Computed properties of NaAc2RuSe6 (Fm-3m)

NaAc2RuSe6 was built from NaAc2FeO6 (Fm-3m) by replacing O by Se, then replacing Fe by Ru.

r2SCAN: meta-GGA DFT (our DFT code), gave the structure
HSE06: hybrid DFT (our DFT code), at the r2SCAN geometry

Computing times, on virtual CPUs of a shared AMD EPYC server
Method | k-points | One run
r2SCAN (our DFT code) | 5×5×5 | 70 s on 1 CPU
r2SCAN (VASP) | 5×5×5 | not given
r2SCAN (our DFT code, second run) | 5×5×5 | 54 s on 2 CPUs
MS1 (VASP) | 5×5×5 | not given
HSE12s (VASP) | 3×3×3 | not given
HSE06 (our DFT code) | 5×5×5 | 75 s on 16 CPUs
One run is the wall time to compute the 10-atom cell from scratch, at fixed geometry with those k-points, plus any analysis of its bands, orbitals and charges, which differs between methods.

A machine-learned potential finds that this structure, once disturbed, distorts and gains at least 200 meV per atom. r2SCAN tends to overstate a metal's moments. HSE06 tends to make a metal's bands too wide and its moments too large, so a GGA is often nearer to measurement. The density of states is a broadened average over interpolated bands, and can be 20% or more from the value at the Fermi level itself. Bulk NaAc2RuSe6 was computed with parallel spins. At its relaxed geometry under PBEsol, the lower of two antiparallel starts ends about 20 meV per magnetic atom lower, so the moment, gap and stability given are not the ground state's. That test may not hold for r2SCAN, which finds much larger moments.

The crystal is cubic (Fm-3m). Its primitive cell in fractional coordinates:
a, b, c = 7.134, 7.134, 7.134 Å; α, β, γ = 60°, 60°, 60°
Se 0.7419 0.2581 0.2581
Se 0.2581 0.7419 0.7419
Se 0.2581 0.7419 0.2581
Se 0.7419 0.2581 0.7419
Se 0.2581 0.2581 0.7419
Se 0.7419 0.7419 0.2581
Na 0 0 0
Ru 0.5 0.5 0.5
Ac 0.25 0.25 0.25
Ac 0.75 0.75 0.75

Formation energy (eV/atom): r2SCAN gives −1.164
Spin moment per atom (μB): r2SCAN gives 0.28, HSE06 gives 0.30
Volume per atom (Å³): r2SCAN gives 25.67
Density of states at E_F (states/eV per atom): r2SCAN gives 0.58, HSE06 gives 0.35

It has no band gap in r2SCAN, and the states at the Fermi level are mainly Se p and Ru d. It has none in HSE06 either. With 7×7×7 k-points in place of 5×5×5, r2SCAN gives a density of states at E_F of 0.53 states/eV per atom. LDA in the program VASP disagrees on the density of states at E_F, giving 1.14 states/eV per atom. PBEsol in our DFT code disagrees on the density of states at E_F, giving 1.03 states/eV per atom.

At 0 K, PBEsol in our DFT code finds it unstable in this magnetic order.